Computed properties of PdGeSi (I4mm)

This crystal was derived from SnGeSi (Imm2; itself made from Sn by substitution) by replacing Sn by Pd.

r2SCAN: meta-GGA DFT (our DFT code), gave the structure
HSE06: hybrid DFT (our DFT code), relaxed for itself
PBEsol: plane-wave DFT (our DFT code), relaxed for itself
PET-OMat-S: machine-learned potential, relaxed for itself

Computing times, on virtual CPUs of a shared AMD EPYC server
Method | k-points | One run
r2SCAN (our DFT code) | 11×11×11 | 31 s on 1 CPU
r2SCAN (VASP) | 11×11×11 | not given
PBEsol (our DFT code) | 11×11×11 | 20 s on 1 CPU
OFR2 (VASP) | 11×11×11 | not given
LAK (VASP) | 11×11×11 | not given
HSE06 (our DFT code) | 9×9×9 | 49 s on 2 CPUs
PET-OMat-S | n/a | under 1 s on 1 CPU
One run is the wall time to compute the 3-atom cell from scratch, at fixed geometry with those k-points, plus any analysis of its bands, orbitals and charges, which differs between methods.

The cell's proportions changed by 27% as it relaxed. A machine-learned potential finds that this structure, once disturbed, distorts and gains at least 113 meV per atom. The Fermi velocity is from interpolated bands, which at times puts it 10 to 20% too low. HSE06 tends to make a metal's bands too wide and its moments too large, so a GGA is often nearer to measurement. The density of states is a broadened average over interpolated bands, and can be 20% or more from the value at the Fermi level itself.

The crystal is tetragonal (I4mm). Its primitive cell in extended XYZ format, in Å:
3
Lattice="-2.8805 0 0 0 2.8805 0 1.4402 -1.4402 -5.7024" pbc="T T T"
Si -1.44 1.44 -5.489
Ge -1.44 1.44 -1.961
Pd 0 0 -3.954

Property | r2SCAN | HSE06 | PBEsol | PET-OMat-S
Formation energy (eV/atom) | 0.098 | −0.034 | −0.116 | −0.055
Volume per atom (Å³) | 15.77 | 15.61 | 15.46 | 16.18
Density of states at E_F (states/eV per atom) | 0.44 | 0.40 | 0.47 | n/a
Highest phonon at Γ (cm⁻¹) | n/a | n/a | n/a | 245
Mean Fermi velocity (10⁵ m/s) | 8.7 | 9.2 | 8.3 | n/a

It has no band gap in r2SCAN. It has none in HSE06 either. LAK in the program VASP disagrees on the formation energy, giving 0.253 eV/atom.

At 0 K, PBEsol finds it unstable against strain, though vdW-DF-cx in the program VASP finds no imaginary vibration at the zone centre. In r2SCAN it is unstable against its elements.